Crystal record: ScAlTe3 (Pmm2)

ScAlTe3 was modelled from Al2Te3 (I41md) by making a 2 + 2 superlattice of Al and Sc (001) planes.

How was it computed?
HSE06: hybrid DFT (VASP), gave the structure
r2SCAN: meta-GGA DFT (VASP), relaxed for itself
SevenNet-0: machine-learned potential, relaxed for itself

Computing times, on virtual CPUs of a shared Intel Xeon server
Method | k-points | One run
HSE06 (VASP) | 2×2×2 | 14 min on 16 CPUs
r2SCAN (VASP) | 3×3×2 | 4.4 min on 6 CPUs
MS1 (VASP) | 3×3×2 | 3.3 min on 8 CPUs
DD-PBE0 (VASP) | 2×2×1 | 6.3 min on 6 CPUs
SevenNet-0 | n/a | under 1 s on 1 CPU
One run is the wall time to compute the 20-atom cell from scratch, at fixed geometry with those k-points, plus any analysis of its bands, orbitals and charges, which differs between methods. One run of DD-PBE0 (VASP) leaves out the run for its permittivity. Semilocal runs correct the energies, forces and stresses of HSE06 (VASP) for a coarse k-mesh, and a single run's time leaves them out.

A machine-learned potential finds that this structure, once disturbed, distorts and gains at least 63 meV per atom. Spin-orbit coupling is left out of the properties listed below, though the crystal holds Te. The HSE06 k-mesh is coarse, which can put its gap about 0.05 eV off.

Where are the atoms?
data_ScAlTe3
_symmetry_space_group_name_H-M 'Pmm2'
_symmetry_Int_Tables_number 25
_cell_length_a 7.879
_cell_length_b 7.902
_cell_length_c 12.553
_cell_angle_alpha 90
_cell_angle_beta 90
_cell_angle_gamma 90
loop_
_atom_site_label
_atom_site_fract_x
_atom_site_fract_y
_atom_site_fract_z
Sc1 0.5 0.2638 0.4937
Al1 0 0.2274 0.0093
Al2 0.2277 0.5 0.248
Sc2 0.2652 0 0.7536
Te1 0.5 0.5 0.1324
Te2 0 0 0.614
Te3 0.5 0 0.3553
Te4 0 0.5 0.8934
Te5 0 0.2509 0.2187
Te6 0.5 0.2619 0.7201
Te7 0.2381 0.5 0.4586
Te8 0.2485 0 0.9796

What does the calculation predict?
Band gap (eV): HSE06 gives 1.81, r2SCAN gives 1.32
Formation energy (eV/atom): HSE06 gives −0.830, r2SCAN gives −0.813, SevenNet-0 gives −0.741
Volume per atom (Å³): HSE06 gives 39.07, r2SCAN gives 39.00, SevenNet-0 gives 39.76
Harmonic-mean electron mass (m_e): HSE06 gives 1.981, r2SCAN gives 2.622

In HSE06 the gap is indirect; the valence edge is mainly Te p; the conduction edge is mainly Sc d. mBJ in the program VASP has no result, as it failed a test of convergence.

What is known of its stability?
At 0 K, SevenNet-0 finds a vibration that is very soft or unstable.